CoNiV2Sb4 (P-3m1)

CoNiV2Sb4 was derived from CoNiV2P4 (P-3m1) by replacing P by Sb.

r2SCAN: meta-GGA DFT (VASP), gave the structure
PBEsol: plane-wave DFT (VASP), relaxed for itself
SevenNet-l3i5: machine-learned potential, relaxed for itself

Computing times, on virtual CPUs of a shared Intel Xeon server
Method | k-points | One run
r2SCAN (VASP) | 13×13×3 | not given
r2SCAN (GPAW) | 13×13×3 | 6.9 min on 8 CPUs
PBEsol (VASP) | 13×13×3 | not given
TPSS (VASP) | 13×13×3 | not given
SevenNet-l3i5 | n/a | under 1 s on 1 CPU
PBEsol+DMFT (w2dynamics) | 10×10×4 | not given
One run is the wall time to compute the 8-atom cell from scratch, at fixed geometry with those k-points, plus any analysis of its bands, orbitals and charges, which differs between methods. DMFT's k-points and times are for primitive cells, which can have fewer atoms, and one run covers its bands and all the iterations of its loop.

The properties listed below are for a state with no moment on Co or Ni. The density of states is a broadened average over interpolated bands, and can be 20% or more from the value at the Fermi level itself.

{"space_group": "P-3m1 (No. 164)", "abc_angstrom": [3.754, 3.754, 11.929], "angles": [90, 90, 120], "sites": [["Sb", "2d", 0.3333, 0.6667, 0.1091], ["Sb", "2d", 0.3333, 0.6667, 0.385], ["V", "2c", 0, 0, 0.2497], ["Co", "1a", 0, 0, 0], ["Ni", "1b", 0, 0, 0.5]]}

Property | r2SCAN | PBEsol | SevenNet-l3i5
Formation energy (eV/atom) | −0.025 | −0.084 | −0.036
Volume per atom (Å³) | 18.20 | 17.78 | 18.73
Bulk modulus (GPa) | n/a | n/a | 99
Density of states at E_F (states/eV per atom) | 0.73 | 0.76 | n/a

It has no band gap in r2SCAN. Dynamical mean-field theory (PBEsol+DMFT in w2dynamics; U = 7.3 eV and J = 0.88 eV on Co d; U = 8.5 eV and J = 0.93 eV on Ni d; U = 4.9 eV and J = 0.64 eV on V d; a static U of 2 eV on Sb p) describes the paramagnet at 600 K. Such results depend on U and J, and some true Mott insulators stay metals. The paramagnet is a Fermi liquid. It has a mass enhancement of 1.5 and no large unscreened d moment.

At 0 K, SevenNet-l3i5 finds a vibration that is very soft or unstable.